Crystal record: LaAgZnSb2 (P3m1)

LaAgZnSb2 was derived from LaAgZnP2 (P3m1) by replacing P by Sb.

Method
Our DFT code relaxed the cell in r2SCAN, with our DFT code's soft PAW datasets, plane waves to 500 eV, Gaussian smearing of 0.02 eV. That geometry also served for MS2 (GPAW). A copy was also relaxed with PBEsol (our DFT code) and the machine-learned potential PET-MAD-S 1.6.

Computing times, on virtual CPUs of a shared AMD EPYC server
Method | k-points | One run
r2SCAN (our DFT code) | 7×7×4 | 63 s on 1 CPU
PBEsol (our DFT code) | 7×7×4 | 54 s on 1 CPU
MS2 (GPAW) | 7×7×4 | not given
HSE06 (our DFT code) | 4×4×2 | 50 s on 1 CPU
HSE12s (our DFT code) | 4×4×2 | 59 s on 1 CPU
PET-MAD-S 1.6 | n/a | under 1 s on 1 CPU
One run is the wall time to compute the 5-atom cell from scratch, at fixed geometry with those k-points, plus any analysis of its bands, orbitals and charges, which differs between methods.

Spin-orbit coupling is left out of the properties listed below, though the crystal holds Sb.

Properties
Method | Band gap (eV) | Formation energy (eV/atom) | Volume per atom (Å³) | Highest TO phonon at Γ (cm⁻¹)
r2SCAN | 0.27 | −0.625 | 27.16 | n/a
PBEsol | 0.00 | −0.500 | 26.04 | 170
PET-MAD-S 1.6 | n/a | −0.625 | 27.03 | 158
MS2 | 0.00 | n/a | n/a | n/a

The r2SCAN gap is so narrow that the bands may be crossed or inverted.

Stability
At 0 K, PBEsol finds it unstable against strain.

Structure
Trigonal, P3m1 (No. 156), with a = 4.604 Å, c = 7.396 Å
Sb 1b (1/3, 2/3, 0.733), 1c (2/3, 1/3, 0.246)
Zn 1c (2/3, 1/3, 0.617)
Ag 1b (1/3, 2/3, 0.341)
La 1a (0, 0, 0.001)

Zn has 4 Sb at 2.74 to 2.79 Å.